Relaxed structures: NiCuAl3

In NiCuAl3, every Ni atom was replaced by Co, Ru, Ag or Pt. Each began in the structure of NiCuAl3, and the atoms and the lattice relaxed within its symmetry.

NiCuAl3 (Imm2), relaxed in PBEsol (VASP):
{"group": "Imm2", "cell": {"a": 2.883, "b": 3.177, "c": 14.268}, "sites": [["Al", "2a", 0, 0, 0.4114], ["Al", "2a", 0, 0, 0.5965], ["Al", "2a", 0, 0, 0.7939], ["Cu", "2a", 0, 0, 0.1996], ["Ni", "2a", 0, 0, 0.9986]]}

CoCuAl3 (I4mm), unstable to distortion according to a learned potential, relaxed in r2SCAN (VASP):
{"group": "I4mm", "cell": {"a": 2.987, "c": 14.276}, "sites": [["Al", "2a", 0, 0, 0.2047], ["Al", "2a", 0, 0, 0.4055], ["Al", "2a", 0, 0, 0.5867], ["Co", "2a", 0, 0, 0.0026], ["Cu", "2a", 0, 0, 0.8005]]}

CoCuAl3 (I4mm), unstable to distortion according to a learned potential, relaxed in PBEsol (VASP):
{"group": "I4mm", "cell": {"a": 3.004, "c": 14.182}, "sites": [["Al", "2a", 0, 0, 0.4134], ["Al", "2a", 0, 0, 0.5947], ["Al", "2a", 0, 0, 0.7952], ["Co", "2a", 0, 0, 0.9972], ["Cu", "2a", 0, 0, 0.1995]]}

RuCuAl3 (I4mm), relaxed in r2SCAN (VASP):
{"group": "I4mm", "cell": {"a": 3.122, "c": 13.866}, "sites": [["Al", "2a", 0, 0, 0.406], ["Al", "2a", 0, 0, 0.5986], ["Al", "2a", 0, 0, 0.7945], ["Cu", "2a", 0, 0, 0.2044], ["Ru", "2a", 0, 0, 0.9964]]}

AgCuAl3 (Imm2), relaxed in PBEsol (VASP):
{"group": "Imm2", "cell": {"a": 2.796, "b": 3.773, "c": 14.319}, "sites": [["Ag", "2a", 0, 0, 0.0015], ["Al", "2a", 0, 0, 0.3962], ["Al", "2a", 0, 0, 0.606], ["Al", "2a", 0, 0, 0.7914], ["Cu", "2a", 0, 0, 0.205]]}

PtCuAl3 (Imm2), unstable to distortion according to a learned potential, relaxed in PBEsol (VASP):
{"group": "Imm2", "cell": {"a": 3.165, "b": 3.369, "c": 13.392}, "sites": [["Al", "2a", 0, 0, 0.4026], ["Al", "2a", 0, 0, 0.6009], ["Al", "2a", 0, 0, 0.7934], ["Cu", "2a", 0, 0, 0.2072], ["Pt", "2a", 0, 0, 0.996]]}

AgCuAl3 (Imm2), held on the lattice of NiCuAl3, relaxed in r2SCAN (VASP):
{"group": "Imm2", "cell": {"a": 2.892, "b": 3.175, "c": 14.167}, "sites": [["Ag", "2a", 0, 0, 0.0015], ["Al", "2a", 0, 0, 0.3953], ["Al", "2a", 0, 0, 0.6089], ["Al", "2a", 0, 0, 0.7907], ["Cu", "2a", 0, 0, 0.2035]]}

AgCuAl3 (Imm2), held on the lattice of NiCuAl3, relaxed in PBEsol (VASP):
{"group": "Imm2", "cell": {"a": 2.883, "b": 3.177, "c": 14.267}, "sites": [["Ag", "2a", 0, 0, 0.002], ["Al", "2a", 0, 0, 0.3961], ["Al", "2a", 0, 0, 0.6087], ["Al", "2a", 0, 0, 0.7902], ["Cu", "2a", 0, 0, 0.2029]]}
